Relaxed structures: Zn2SSe

A uniaxial stress strained Zn2SSe along [11-20]. Positive strain is tensile. The atoms and the rest of the lattice relaxed, so that the only stress is the imposed one.

Zn2SSe (P3m1), relaxed in AM05 (VASP):
{"group": "P3m1", "cell": {"a": 3.892, "c": 6.392}, "sites": [["S", "1b", "1/3", "2/3", 0.6229], ["Se", "1a", 0, 0, 0.1262], ["Zn", "1a", 0, 0, 0.5099], ["Zn", "1b", "1/3", "2/3", 0.9869]]}

Zn2SSe (P3m1), relaxed in PBEsol+D3(BJ) (SIESTA):
{"group": "P3m1", "cell": {"a": 3.844, "c": 6.3}, "sites": [["S", "1b", "1/3", "2/3", 0.6211], ["Se", "1a", 0, 0, 0.1271], ["Zn", "1a", 0, 0, 0.5129], ["Zn", "1b", "1/3", "2/3", 0.9849]]}

Zn2SSe (P3m1), +1.5% uniaxial strain along [11-20], relaxed in PBE (GPAW):
{"group": "Cm", "cell": {"a": 6.788, "b": 4.001, "c": 6.458, "beta": 90.03}, "sites": [["S", "2a", 0.3361, 0, 0.3775], ["Se", "2a", 0.4968, 0.5, 0.8746], ["Zn", "2a", 0.0007, 0, 0.4897], ["Zn", "2a", 0.333, 0, 0.0122]]}

Zn2SSe (P3m1), +1.5% uniaxial strain along [11-20], relaxed in AM05 (VASP):
{"group": "Cm", "cell": {"a": 6.702, "b": 3.95, "c": 6.375, "beta": 90.03}, "sites": [["S", "2a", 0.3361, 0, 0.3777], ["Se", "2a", 0.4968, 0.5, 0.8744], ["Zn", "2a", 0.0006, 0, 0.4895], ["Zn", "2a", 0.3331, 0, 0.0124]]}

Zn2SSe (P3m1), +1.5% uniaxial strain along [11-20], relaxed in PBEsol+D3(BJ) (SIESTA):
{"group": "Cm", "cell": {"a": 6.612, "b": 3.902, "c": 6.278, "beta": 90.11}, "sites": [["S", "2a", 0.3377, 0, 0.3797], ["Se", "2a", 0.4951, 0.5, 0.8737], ["Zn", "2a", 0.0017, 0, 0.4864], ["Zn", "2a", 0.3321, 0, 0.0143]]}

Zn2SSe (P3m1), +3% uniaxial strain along [11-20], relaxed in PBE (GPAW):
{"group": "Cm", "cell": {"a": 6.748, "b": 4.061, "c": 6.44, "beta": 90.07}, "sites": [["S", "2a", 0.339, 0, 0.378], ["Se", "2a", 0.4935, 0.5, 0.8752], ["Zn", "2a", 0.0016, 0, 0.4892], ["Zn", "2a", 0.3325, 0, 0.0116]]}

Zn2SSe (P3m1), +3% uniaxial strain along [11-20], relaxed in AM05 (VASP):
{"group": "Cm", "cell": {"a": 6.662, "b": 4.009, "c": 6.357, "beta": 90.08}, "sites": [["S", "2a", 0.3391, 0, 0.3782], ["Se", "2a", 0.4935, 0.5, 0.8751], ["Zn", "2a", 0.0014, 0, 0.489], ["Zn", "2a", 0.3327, 0, 0.0117]]}

Zn2SSe (P3m1), +3% uniaxial strain along [11-20], relaxed in PBEsol+D3(BJ) (SIESTA):
{"group": "Cm", "cell": {"a": 6.562, "b": 3.96, "c": 6.258, "beta": 90.15}, "sites": [["S", "2a", 0.3431, 0, 0.3803], ["Se", "2a", 0.4894, 0.5, 0.8743], ["Zn", "2a", 0.0043, 0, 0.4857], ["Zn", "2a", 0.3299, 0, 0.0137]]}

Zn2SSe (P3m1), +4.5% uniaxial strain along [11-20], relaxed in PBE (GPAW):
{"group": "Cm", "cell": {"a": 6.707, "b": 4.12, "c": 6.421, "beta": 90.11}, "sites": [["S", "2a", 0.3421, 0, 0.3784], ["Se", "2a", 0.49, 0.5, 0.8757], ["Zn", "2a", 0.0028, 0, 0.4889], ["Zn", "2a", 0.3318, 0, 0.011]]}

Zn2SSe (P3m1), +4.5% uniaxial strain along [11-20], relaxed in AM05 (VASP):
{"group": "Cm", "cell": {"a": 6.621, "b": 4.067, "c": 6.338, "beta": 90.12}, "sites": [["S", "2a", 0.3423, 0, 0.3786], ["Se", "2a", 0.4898, 0.5, 0.8757], ["Zn", "2a", 0.0027, 0, 0.4886], ["Zn", "2a", 0.332, 0, 0.0111]]}

Zn2SSe (P3m1), +4.5% uniaxial strain along [11-20], relaxed in PBEsol+D3(BJ) (SIESTA):
{"group": "Cm", "cell": {"a": 6.508, "b": 4.018, "c": 6.24, "beta": 90.27}, "sites": [["S", "2a", 0.3482, 0, 0.3807], ["Se", "2a", 0.4837, 0.5, 0.8748], ["Zn", "2a", 0.0067, 0, 0.4855], ["Zn", "2a", 0.3281, 0, 0.013]]}

Zn2SSe (P3m1), +4.5% uniaxial strain along [11-20], other dimensions held, relaxed in PBE (GPAW):
{"group": "Cm", "cell": {"a": 6.828, "b": 4.12, "c": 6.475, "beta": 90.0}, "sites": [["S", "2a", 0.339, 0, 0.6219], ["Se", "2a", 0.4934, 0.5, 0.1239], ["Zn", "2a", 0.002, 0, 0.5109], ["Zn", "2a", 0.3322, 0, 0.9892]]}

Zn2SSe (P3m1), +4.5% uniaxial strain along [11-20], other dimensions held, relaxed in AM05 (VASP):
{"group": "Cm", "cell": {"a": 6.741, "b": 4.067, "c": 6.392, "beta": 90.0}, "sites": [["S", "2a", 0.3389, 0, 0.6217], ["Se", "2a", 0.4935, 0.5, 0.124], ["Zn", "2a", 0.0016, 0, 0.5112], ["Zn", "2a", 0.3326, 0, 0.9892]]}

Zn2SSe (P3m1), +4.5% uniaxial strain along [11-20], other dimensions held, relaxed in PBEsol+D3(BJ) (SIESTA):
{"group": "Cm", "cell": {"a": 6.659, "b": 4.018, "c": 6.3, "beta": 90.0}, "sites": [["S", "2a", 0.3414, 0, 0.6197], ["Se", "2a", 0.4913, 0.5, 0.1246], ["Zn", "2a", 0.0028, 0, 0.5142], ["Zn", "2a", 0.3312, 0, 0.9875]]}
